Relaxed structures: Na3Cl2Br

In Na3Cl2Br, every Na atom was replaced by K, Rb or Cs. Each began in the structure of Na3Cl2Br, and the atoms and the lattice relaxed within its symmetry.

Na3Cl2Br (P-3m1), relaxed in HSE06 (VASP):
{"group": "P-3m1", "cell": {"a": 4.073, "c": 9.976}, "sites": [["Br", "1b", 0, 0, 0.5], ["Cl", "2d", "1/3", "2/3", 0.8391], ["Na", "1a", 0, 0, 0], ["Na", "2d", "1/3", "2/3", 0.3219]]}

Na3Cl2Br (P-3m1), relaxed in r2SCAN (VASP):
{"group": "P-3m1", "cell": {"a": 4.029, "c": 9.883}, "sites": [["Br", "1b", 0, 0, 0.5], ["Cl", "2d", "1/3", "2/3", 0.8392], ["Na", "1a", 0, 0, 0], ["Na", "2d", "1/3", "2/3", 0.3218]]}

Na3Cl2Br (P-3m1), relaxed in LDA (Quantum ESPRESSO):
{"group": "P-3m1", "cell": {"a": 3.947, "c": 9.666}, "sites": [["Br", "1b", 0, 0, 0.5], ["Cl", "2d", "1/3", "2/3", 0.8396], ["Na", "1a", 0, 0, 0], ["Na", "2d", "1/3", "2/3", 0.321]]}

K3Cl2Br (P-3m1), relaxed in HSE06 (VASP):
{"group": "P-3m1", "cell": {"a": 4.562, "c": 11.185}, "sites": [["Br", "1b", 0, 0, 0.5], ["Cl", "2d", "1/3", "2/3", 0.8387], ["K", "1a", 0, 0, 0], ["K", "2d", "1/3", "2/3", 0.3228]]}

K3Cl2Br (P-3m1), relaxed in PBEsol (GPAW):
{"group": "P-3m1", "cell": {"a": 4.467, "c": 10.964}, "sites": [["Br", "1b", 0, 0, 0.5], ["Cl", "2d", "1/3", "2/3", 0.8388], ["K", "1a", 0, 0, 0], ["K", "2d", "1/3", "2/3", 0.3224]]}

K3Cl2Br (P-3m1), relaxed in r2SCAN (VASP):
{"group": "P-3m1", "cell": {"a": 4.52, "c": 11.081}, "sites": [["Br", "1b", 0, 0, 0.5], ["Cl", "2d", "1/3", "2/3", 0.8389], ["K", "1a", 0, 0, 0], ["K", "2d", "1/3", "2/3", 0.3224]]}

Rb3Cl2Br (P-3m1), relaxed in HSE06 (VASP):
{"group": "P-3m1", "cell": {"a": 4.78, "c": 11.719}, "sites": [["Br", "1b", 0, 0, 0.5], ["Cl", "2d", "1/3", "2/3", 0.8385], ["Rb", "1a", 0, 0, 0], ["Rb", "2d", "1/3", "2/3", 0.3231]]}

Rb3Cl2Br (P-3m1), relaxed in r2SCAN (VASP):
{"group": "P-3m1", "cell": {"a": 4.747, "c": 11.635}, "sites": [["Br", "1b", 0, 0, 0.5], ["Cl", "2d", "1/3", "2/3", 0.8388], ["Rb", "1a", 0, 0, 0], ["Rb", "2d", "1/3", "2/3", 0.3226]]}

Rb3Cl2Br (P-3m1), relaxed in LDA (Quantum ESPRESSO):
{"group": "P-3m1", "cell": {"a": 4.571, "c": 11.217}, "sites": [["Br", "1b", 0, 0, 0.5], ["Cl", "2d", "1/3", "2/3", 0.839], ["Rb", "1a", 0, 0, 0], ["Rb", "2d", "1/3", "2/3", 0.3221]]}

Cs3Cl2Br (P-3m1), relaxed in HSE06 (VASP):
{"group": "P-3m1", "cell": {"a": 5.047, "c": 12.382}, "sites": [["Br", "1b", 0, 0, 0.5], ["Cl", "2d", "1/3", "2/3", 0.8383], ["Cs", "1a", 0, 0, 0], ["Cs", "2d", "1/3", "2/3", 0.3233]]}
